Relaxed structures: Hf2CuAl3

One point defect at a time was put into Hf2CuAl3: Al vacancy; Cu-on-Al antisite; Al-on-Cu antisite. The perfect cell has 24 atoms. Its lattice was held, and the atoms relaxed.

A neutral Al vacancy in Hf2CuAl3 (R-3m), 24-atom cell, relaxed in PBE (VASP):
{"group": "C2/m", "cell": {"a": 10.306, "b": 10.545, "c": 7.372, "beta": 91.88}, "sites": [["Al", "2c", 0, 0, 0.5], ["Al", "4e", 0.25, 0.25, 0], ["Al", "8j", 0.1182, 0.3768, 0.2632], ["Al", "8j", 0.1253, 0.1251, 0.2478], ["Cu", "4g", 0, 0.2512, 0], ["Cu", "4i", 0.2488, 0, 0.4984], ["Hf", "4i", 0.1244, 0.5, 0.8746], ["Hf", "4i", 0.1267, 0, 0.8759], ["Hf", "8j", 0.1267, 0.2438, 0.6252]]}

A neutral Cu-on-Al antisite in Hf2CuAl3 (R-3m), 24-atom cell, relaxed in PBE (VASP):
{"group": "C2/m", "cell": {"a": 10.306, "b": 10.545, "c": 7.372, "beta": 91.88}, "sites": [["Al", "2c", 0, 0, 0.5], ["Al", "4e", 0.25, 0.25, 0], ["Al", "8j", 0.1216, 0.3768, 0.2588], ["Al", "8j", 0.1241, 0.1258, 0.2489], ["Cu", "2d", 0, 0.5, 0.5], ["Cu", "4g", 0, 0.2529, 0], ["Cu", "4i", 0.2494, 0, 0.4964], ["Hf", "4i", 0.1252, 0.5, 0.8761], ["Hf", "4i", 0.1252, 0, 0.8754], ["Hf", "8j", 0.1253, 0.2494, 0.6249]]}

A neutral Al-on-Cu antisite in Hf2CuAl3 (R-3m), 24-atom cell, relaxed in PBE (VASP):
{"group": "R-3m", "cell": {"a": 10.545, "c": 12.472}, "sites": [["Al", "3b", 0, 0, 0.5], ["Al", "18f", 0, 0.2498, 0], ["Al", "18h", 0.0843, 0.1686, 0.6733], ["Cu", "9d", 0, 0.5, 0.5], ["Hf", "6c", 0, 0, 0.1234], ["Hf", "18h", 0.0022, 0.5011, 0.125]]}
